Relaxed structures: ScZrSe

Films of ScZrSe were cut with (100), (110) or (101) faces. Each has the bulk's composition, and bare surfaces. Indices refer to the conventional cell of the ordered crystal (P4/nmm). The in-plane lattice was held at the bulk's, and all atoms relaxed.

ScZrSe (P4/nmm), relaxed in PBEsol (VASP):
{"group": "P4/nmm", "origin": 2, "cell": {"a": 3.773, "c": 8.829}, "sites": [["Sc", "2c", 0.25, 0.25, 0.8043], ["Se", "2c", 0.25, 0.25, 0.1264], ["Zr", "2c", 0.25, 0.25, 0.4365]]}

The (100) surface of ScZrSe (P4/nmm), 11.3 Å film, relaxed in r2SCAN (VASP):
18
Lattice="3.8211 0 0 0 8.9622 0 0 0 22.4263" pbc="T T F"
Se 0 1.194 6.301
Zr 0 3.87 6.472
Sc 0 7.341 6.745
Sc 1.911 1.777 8.25
Zr 1.911 5.087 8.308
Se 1.911 7.867 8.474
Se 0 1.177 10.209
Zr 0 3.923 10.187
Sc 0 7.127 10.344
Sc 1.911 1.835 12.082
Zr 1.911 5.039 12.239
Se 1.911 7.786 12.217
Se 0 1.095 13.952
Zr 0 3.875 14.118
Sc 0 7.185 14.176
Sc 1.911 1.622 15.681
Zr 1.911 5.092 15.954
Se 1.911 7.769 16.125

The (100) surface of ScZrSe (P4/nmm), 11.3 Å film, relaxed in PBEsol (VASP):
18
Lattice="3.7723 0 0 0 8.8308 0 0 0 22.4263" pbc="T T F"
Se 0 1.156 6.353
Zr 0 3.804 6.549
Sc 0 7.249 6.788
Sc 1.886 1.715 8.291
Zr 1.886 5.016 8.361
Se 1.886 7.762 8.511
Se 0 1.139 10.223
Zr 0 3.869 10.196
Sc 0 7.072 10.343
Sc 1.886 1.759 12.084
Zr 1.886 4.962 12.23
Se 1.886 7.691 12.204
Se 0 1.069 13.915
Zr 0 3.815 14.066
Sc 0 7.116 14.135
Sc 1.886 1.582 15.638
Zr 1.886 5.027 15.878
Se 1.886 7.675 16.073

The (110) surface of ScZrSe (P4/nmm), 10.7 Å film, relaxed in r2SCAN (VASP):
24
Lattice="8.9622 0 0 0 5.4039 0 0 0 20.9985" pbc="T T F"
Se 7.744 1.351 6.236
Se 1.218 4.053 6.236
Zr 5.039 1.351 6.515
Zr 3.923 4.053 6.515
Sc 1.67 1.351 6.59
Sc 7.293 4.053 6.59
Sc 7.13 1.351 9.111
Sc 1.833 4.053 9.111
Se 1.112 1.351 9.167
Zr 3.88 1.351 9.187
Zr 5.083 4.053 9.187
Se 7.85 4.053 9.167
Zr 5.083 1.351 11.812
Se 7.85 1.351 11.831
Se 1.112 4.053 11.831
Zr 3.88 4.053 11.812
Sc 1.833 1.351 11.887
Sc 7.13 4.053 11.887
Sc 7.293 1.351 14.408
Sc 1.67 4.053 14.408
Zr 3.923 1.351 14.483
Zr 5.039 4.053 14.483
Se 1.218 1.351 14.763
Se 7.744 4.053 14.763

The (110) surface of ScZrSe (P4/nmm), 10.7 Å film, relaxed in PBEsol (VASP):
24
Lattice="8.8308 0 0 0 5.3349 0 0 0 20.9985" pbc="T T F"
Se 7.627 1.334 6.271
Se 1.204 4.001 6.271
Sc 1.589 1.334 6.646
Zr 4.96 1.334 6.591
Zr 3.87 4.001 6.591
Sc 7.241 4.001 6.646
Sc 7.053 1.334 9.125
Sc 1.778 4.001 9.125
Se 1.069 1.334 9.196
Zr 3.811 1.334 9.204
Zr 5.019 4.001 9.204
Se 7.762 4.001 9.196
Zr 5.019 1.334 11.794
Se 7.762 1.334 11.802
Se 1.069 4.001 11.802
Zr 3.811 4.001 11.794
Sc 1.778 1.334 11.873
Sc 7.053 4.001 11.873
Zr 3.87 1.334 14.407
Sc 7.241 1.334 14.352
Sc 1.589 4.001 14.352
Zr 4.96 4.001 14.407
Se 1.204 1.334 14.728
Se 7.627 4.001 14.728

The (101) surface of ScZrSe (P4/nmm), 10.4 Å film, relaxed in r2SCAN (VASP):
18
Lattice="9.7428 0 0 0 3.8211 0 0 0 23.0302" pbc="T T F"
Sc 6.714 1.911 6.854
Zr 4.093 0 7.275
Se 9.349 1.911 7.471
Se 6.409 0 8.648
Zr 2.111 1.911 8.568
Sc 9.108 0 9.461
Sc 5.022 1.911 10.004
Zr 2.37 0 10.812
Se 7.869 1.911 11.068
Se 4.859 0 11.962
Zr 0.616 1.911 12.218
Sc 7.706 0 13.026
Sc 3.62 1.911 13.569
Se 6.319 1.911 14.382
Zr 0.874 0 14.462
Se 3.379 0 15.559
Zr 8.634 1.911 15.755
Sc 6.014 0 16.176

The (101) surface of ScZrSe (P4/nmm), 10.4 Å film, relaxed in PBEsol (VASP):
18
Lattice="9.6028 0 0 0 3.7723 0 0 0 23.0302" pbc="T T F"
Sc 6.625 1.886 6.904
Zr 4.01 0 7.358
Se 9.23 1.886 7.492
Zr 2.092 1.886 8.635
Se 6.326 0 8.677
Sc 8.967 0 9.471
Sc 4.99 1.886 10.043
Zr 2.335 0 10.833
Se 7.736 1.886 11.052
Se 4.809 0 11.978
Zr 0.607 1.886 12.198
Sc 7.555 0 12.987
Sc 3.578 1.886 13.559
Zr 0.85 0 14.395
Se 6.219 1.886 14.353
Se 3.315 0 15.538
Zr 8.535 1.886 15.672
Sc 5.92 0 16.126
